Relaxed structures: YSc5In2N8

In YSc5In2N8, one N atom in 24 (site 7 of 8) was replaced by C, Si or S. All runs used one cell of 48 atoms, in which the atoms and the lattice relaxed.

C substituting for N (site 7 of 8) in YSc5In2N8 (R3m), 1 in 24, spin-polarized, relaxed in r2SCAN:
48
Lattice="4.8977 2.8278 0.0001 0.0001 5.6554 -0.0001 -1.6321 0.9423 21.0503" pbc="T T T"
Sc 1.633 2.828 0.067
Sc 0 5.655 0.057
Sc 3.265 5.656 0.057
N 0.005 3.767 1.377
N 3.26 3.767 1.377
N 1.633 6.604 1.376
Sc 0 1.885 2.64
Sc 1.633 4.713 2.64
Sc 3.266 7.54 2.64
N 1.633 2.828 3.938
N 0 5.655 3.936
N 3.265 5.655 3.936
Sc 0.001 3.77 5.215
Sc 3.265 3.77 5.215
Sc 1.633 6.598 5.215
N 0 1.885 6.499
N 1.633 4.713 6.499
N 3.266 7.54 6.499
Sc 1.633 2.828 7.795
Sc 0 5.655 7.794
Sc 3.265 5.655 7.794
N 0 3.77 9.023
N 3.266 3.77 9.023
N 1.633 6.598 9.023
In 0 1.886 10.399
In 1.632 4.712 10.399
In 3.266 7.54 10.399
N 1.631 2.828 11.734
N 0 5.653 11.734
N 3.267 5.656 11.734
Y 0 3.77 13.166
Y 3.265 3.77 13.152
Y 1.633 6.598 13.152
N 0 1.879 14.582
N 1.638 4.716 14.582
N 3.261 7.543 14.582
Sc 1.645 2.82 15.911
Sc 3.253 5.648 15.911
Sc 0 5.67 15.911
N 3.265 3.77 17.126
N 1.633 6.598 17.126
C 0 3.77 17.181
In 0 1.893 18.494
In 1.626 4.709 18.494
In 3.272 7.537 18.494
N 1.65 2.818 19.91
N 3.248 5.645 19.91
N 0 5.675 19.91

C substituting for N (site 7 of 8) in YSc5In2N8 (R3m), 1 in 24, spin-polarized, relaxed in PBE:
48
Lattice="4.9235 2.8428 0.0003 0.0002 5.6853 -0.0003 -1.6394 0.9465 21.138" pbc="T T T"
Sc 1.642 2.842 0.071
Sc 0 5.685 0.057
Sc 3.283 5.685 0.058
N 0.006 3.787 1.393
N 3.277 3.787 1.393
N 1.642 6.64 1.393
Sc 0 1.895 2.65
Sc 1.642 4.738 2.65
Sc 3.283 7.58 2.651
N 1.642 2.842 3.958
N 0.001 5.685 3.954
N 3.283 5.685 3.955
Sc 0.001 3.789 5.233
Sc 3.282 3.79 5.233
Sc 1.642 6.633 5.233
N 0.001 1.895 6.52
N 1.642 4.737 6.52
N 3.283 7.58 6.521
Sc 1.642 2.842 7.821
Sc 0.001 5.685 7.82
Sc 3.283 5.685 7.821
N 0.001 3.79 9.042
N 3.283 3.79 9.042
N 1.642 6.632 9.042
In 0.001 1.895 10.446
In 1.642 4.737 10.446
In 3.284 7.58 10.446
N 1.641 2.843 11.795
N 0.001 5.683 11.795
N 3.285 5.686 11.795
Y 0.001 3.79 13.228
Y 3.283 3.79 13.216
Y 1.642 6.632 13.216
N 0.001 1.889 14.639
N 1.647 4.74 14.639
N 3.279 7.583 14.639
Sc 1.652 2.837 15.978
Sc 0.001 5.696 15.978
Sc 3.274 5.679 15.978
C 0.001 3.79 17.246
N 3.283 3.789 17.177
N 1.643 6.633 17.177
In 0.001 1.908 18.565
In 1.631 4.731 18.565
In 3.295 7.573 18.566
N 1.661 2.831 20.015
N 0.002 5.705 20.015
N 3.266 5.674 20.015

Si substituting for N (site 7 of 8) in YSc5In2N8 (R3m), 1 in 24, spin-polarized, relaxed in r2SCAN:
48
Lattice="4.9277 2.8251 0.0173 -0.0173 5.6801 -0.0173 -1.5356 0.8866 21.5006" pbc="T T T"
Sc 1.749 2.77 0.233
Sc 0.08 5.655 0.242
Sc 3.344 5.598 0.259
N 0.079 3.735 1.512
N 3.337 3.724 1.53
N 1.699 6.598 1.513
Sc 0.067 1.863 2.813
Sc 1.694 4.681 2.813
Sc 3.337 7.524 2.81
N 1.694 2.802 4.091
N 0.04 5.647 4.068
N 3.331 5.637 4.086
Sc 3.328 3.749 5.385
Sc 0.036 3.759 5.371
Sc 1.674 6.594 5.368
N 0.034 1.87 6.645
N 1.671 4.706 6.645
N 3.308 7.54 6.645
Sc 1.667 2.818 7.949
Sc 0.012 5.665 7.932
Sc 3.301 5.653 7.949
N 0.011 3.773 9.157
N 3.302 3.764 9.178
N 1.648 6.608 9.161
In 0.005 1.894 10.536
In 1.636 4.719 10.536
In 3.285 7.554 10.536
N 1.631 2.838 11.877
N -0.018 5.671 11.861
N 3.282 5.675 11.879
Y 1.612 6.627 13.238
Y -0.02 3.792 13.349
Y 3.268 3.786 13.255
N 0 1.888 14.702
N 1.638 4.726 14.702
N 3.235 7.583 14.734
Sc 1.77 2.758 16.045
Sc 3.053 5.628 16.028
Sc -0.091 5.892 16.01
N 3.307 3.881 17.269
N 1.549 6.546 17.252
Si -0.004 3.782 17.673
In 2.031 4.594 19
In 0.294 7.294 18.983
In 3.431 7.469 19.355
N 3.414 5.51 20.53
N 0.191 5.638 20.513
N 1.85 8.382 20.493

Si substituting for N (site 7 of 8) in YSc5In2N8 (R3m), 1 in 24, spin-polarized, relaxed in PBE:
48
Lattice="4.9483 2.8317 0.0233 -0.0218 5.7012 -0.0233 -1.5056 0.8693 21.7254" pbc="T T T"
Sc 1.789 2.759 0.298
Sc 3.378 5.593 0.312
Sc 0.108 5.668 0.288
N 0.102 3.734 1.565
N 3.373 3.72 1.589
N 1.727 6.609 1.566
Sc 0.087 1.859 2.874
Sc 1.718 4.684 2.874
Sc 3.372 7.534 2.869
N 3.361 5.644 4.148
N 0.055 5.657 4.125
N 1.717 2.801 4.155
Sc 0.049 3.764 5.436
Sc 1.692 6.609 5.432
Sc 3.355 3.751 5.455
N 0.045 1.87 6.712
N 1.688 4.714 6.712
N 3.33 7.558 6.712
Sc 1.68 2.822 8.024
Sc 0.015 5.682 8
Sc 3.32 5.666 8.024
N 0.015 3.784 9.223
N 1.657 6.628 9.227
N 3.322 3.771 9.25
In 0.005 1.901 10.628
In 1.64 4.734 10.628
In 3.295 7.578 10.627
N 1.634 2.849 11.988
N -0.025 5.693 11.967
N 3.29 5.696 11.99
Y 1.609 6.651 13.34
Y 3.277 3.801 13.364
Y -0.028 3.808 13.462
N -0.007 1.904 14.809
N 1.631 4.743 14.809
N 3.239 7.611 14.843
Sc 1.771 2.77 16.143
Sc 3.046 5.65 16.15
Sc -0.107 5.927 16.127
N 3.288 3.894 17.344
N 1.534 6.595 17.32
Si 0.011 3.786 17.878
In 2.143 4.517 19.218
In 0.422 7.276 19.195
In 3.543 7.435 19.674
N 3.489 5.483 20.818
N 0.258 5.627 20.795
N 1.914 8.376 20.761

S substituting for N (site 7 of 8) in YSc5In2N8 (R3m), 1 in 24, relaxed in r2SCAN:
48
Lattice="4.9159 2.8383 -0.0005 0.0001 5.6764 0.0005 -1.6416 0.9478 21.2462" pbc="T T T"
Sc 1.637 2.839 0.138
Sc -0.001 5.678 0.202
Sc 3.276 5.677 0.201
N -0.003 3.786 1.402
N 3.28 3.785 1.402
N 1.639 6.62 1.402
Sc 0.003 1.894 2.737
Sc 1.638 4.727 2.737
Sc 3.273 7.571 2.737
N 1.637 2.839 3.982
N -0.001 5.676 3.987
N 3.277 5.678 3.986
Sc -0.002 3.785 5.284
Sc 3.279 3.786 5.283
Sc 1.639 6.62 5.283
N -0.001 1.893 6.565
N 1.637 4.73 6.565
N 3.275 7.57 6.564
Sc 1.64 2.838 7.841
Sc 0.001 5.678 7.843
Sc 3.277 5.676 7.843
N -0.001 3.785 9.092
N 3.275 3.785 9.096
N 1.637 6.624 9.096
In -0.001 1.898 10.438
In 1.633 4.728 10.438
In 3.281 7.567 10.438
N 1.633 2.841 11.807
N -0.001 5.671 11.805
N 3.281 5.68 11.804
Y -0.003 3.786 13.24
Y 3.275 3.787 13.158
Y 1.636 6.623 13.159
N -0.001 1.894 14.679
N 1.637 4.731 14.679
N 3.275 7.57 14.679
Sc 1.786 2.753 15.917
Sc 3.125 5.591 15.916
Sc -0.002 5.851 15.916
N 3.274 3.786 17.287
N 1.636 6.625 17.287
S -0.002 3.786 17.35
In -0.003 1.741 18.814
In 1.768 4.808 18.814
In 3.143 7.647 18.814
N 1.617 2.851 20.113
N -0.002 5.656 20.112
N 3.294 5.689 20.111

S substituting for N (site 7 of 8) in YSc5In2N8 (R3m), 1 in 24, relaxed in PBE:
48
Lattice="4.9409 2.8527 -0.0005 0 5.7053 0.0005 -1.6501 0.9527 21.342" pbc="T T T"
Sc 1.646 2.853 0.148
Sc -0.001 5.706 0.212
Sc 3.293 5.706 0.212
N -0.003 3.805 1.415
N 3.296 3.805 1.414
N 1.647 6.654 1.415
Sc 0.004 1.904 2.754
Sc 1.647 4.75 2.754
Sc 3.289 7.61 2.753
N 1.645 2.854 4
N -0.002 5.705 4.006
N 3.294 5.707 4.005
Sc -0.002 3.805 5.305
Sc 3.296 3.805 5.304
Sc 1.647 6.653 5.305
N -0.001 1.903 6.59
N 1.645 4.755 6.59
N 3.291 7.609 6.589
Sc 1.648 2.852 7.868
Sc 0.001 5.706 7.871
Sc 3.293 5.704 7.87
N -0.002 3.805 9.117
N 3.292 3.805 9.121
N 1.645 6.658 9.122
In -0.001 1.908 10.484
In 1.641 4.753 10.484
In 3.297 7.605 10.484
N 1.64 2.856 11.872
N -0.001 5.7 11.87
N 3.298 5.709 11.87
Y 3.292 3.805 13.217
Y 1.644 6.657 13.218
Y -0.003 3.805 13.304
N -0.002 1.903 14.74
N 1.645 4.755 14.74
N 3.292 7.608 14.741
Sc 1.799 2.765 15.983
Sc 3.138 5.617 15.982
Sc -0.002 5.885 15.983
N 3.291 3.805 17.346
N 1.644 6.658 17.346
S -0.002 3.805 17.422
In -0.003 1.749 18.902
In 1.777 4.833 18.902
In 3.158 7.686 18.901
N 1.626 2.865 20.221
N -0.002 5.684 20.22
N 3.311 5.718 20.219
